BaMnO2S (P4/mmm)

BaMnO2S was built from SrTiO2S (P4/mmm; itself made from SrTiO3 by substitution) by replacing Sr by Ba, then replacing Ti by Mn.

VASP relaxed the cell in PBEsol, with PBE PAW potentials (O, S, Mn_pv, Ba_sv), a 520 eV cutoff, Gaussian smearing of 0.1 eV. A copy was also relaxed with the machine-learned potential CHGNet 0.3.0.

Computing times, on virtual CPUs of a shared server
Method | k-points | One run
PBEsol (VASP) | 9×9×8 | 2.7 min on 1 CPU
CHGNet 0.3.0 | n/a | under 1 s on 1 CPU
One run is the wall time to compute the 5-atom cell from scratch, at fixed geometry with those k-points, plus any analysis of its bands, orbitals and charges, which differs between methods.

A machine-learned potential finds that this structure, once disturbed, distorts and gains at least 273 meV per atom. The formation energy's elemental references include antiferromagnetic fcc Mn and the S8 molecule. The density of states is a broadened average over interpolated bands, and can be 20% or more from the value at the Fermi level itself. Bulk BaMnO2S was computed with parallel spins. At its relaxed geometry under PBEsol, the lower of two antiparallel starts ends about 25 meV per magnetic atom higher, and no other order was tried.

The crystal is tetragonal (P4/mmm). Its primitive cell in POSCAR format:
BaMnO2S
1.0
4.0822 0 0
0 4.0822 0
0 0 4.4983
O S Mn Ba
2 1 1 1
Direct
0 0.5 0.5
0.5 0 0.5
0.5 0.5 0
0.5 0.5 0.5
0 0 0

Formation energy (eV/atom): PBEsol gives −1.572
Spin moment per atom (μB): PBEsol gives 0.65
Volume per atom (Å³): PBEsol gives 14.99, CHGNet 0.3.0 gives 16.18
Bulk modulus (GPa): CHGNet 0.3.0 gives 89
Density of states at E_F (states/eV per atom): PBEsol gives 0.56

It has no band gap in PBEsol, and the states at the Fermi level are mainly O p and Mn d.

At 0 K, CHGNet 0.3.0 finds it unstable, with imaginary vibration at the zone centre (down to 92i cm⁻¹).